Relaxed structures: KNa2AuO2

The amount of Cl in KNa2AuO2 was varied, by putting it in place of one O atom in cells of 24 and 12 atoms. In each cell the atoms and the lattice relaxed.

Cl substituting for O in KNa2AuO2 (Pnnm), 12.5% Cl, relaxed in PBE (VASP):
24
Lattice="-5.8544 -0.3188 -3.9495 5.8544 0.3188 -3.9495 -0.6141 -10.9029 0" pbc="T T T"
K -3.308 -10.876 -5.924
Na -0.99 -8.466 -5.924
O 0.909 -7.149 -5.924
Au 1.98 -5.323 -5.924
O -2.178 -4.44 -5.924
Na 0.773 -2.149 -5.924
Na -2.933 -3.395 -4.081
Au -0.413 -10.719 -3.996
O -1.895 -9.333 -3.957
Na 1.983 -7.858 -3.979
K -0.605 -5.747 -3.982
O 1.667 -1.223 -3.985
Au -6.268 -11.037 -3.903
O 3.96 -9.014 -3.941
Na -3.871 -8.177 -3.92
K 5.249 -5.428 -3.917
O -4.187 -1.542 -3.914
Na 2.921 -3.077 -3.818
Na -0.896 -8.544 -1.975
O 0.922 -7.13 -1.975
Au 2.299 -5.614 -1.975
Cl -1.284 -3.393 -1.975
Na 0.807 -1.898 -1.975
K -2.626 -0.208 -1.975
